Relaxed structures: RhCo

Hydrostatic pressure was applied to RhCo. The atoms and the lattice relaxed at each pressure.

RhCo (R-3m), at 1.5 GPa, spin-polarized, relaxed in PBEsol (Quantum ESPRESSO):
{"group": "R-3m", "cell": {"a": 2.602, "c": 12.483}, "sites": [["Co", "3a", 0, 0, 0], ["Rh", "3b", 0, 0, 0.5]]}

RhCo (R-3m), at 3 GPa, spin-polarized, relaxed in PBEsol (Quantum ESPRESSO):
{"group": "R-3m", "cell": {"a": 2.597, "c": 12.455}, "sites": [["Co", "3a", 0, 0, 0], ["Rh", "3b", 0, 0, 0.5]]}

RhCo (R-3m), at 4.5 GPa, spin-polarized, relaxed in PBEsol (Quantum ESPRESSO):
{"group": "R-3m", "cell": {"a": 2.592, "c": 12.426}, "sites": [["Co", "3a", 0, 0, 0], ["Rh", "3b", 0, 0, 0.5]]}
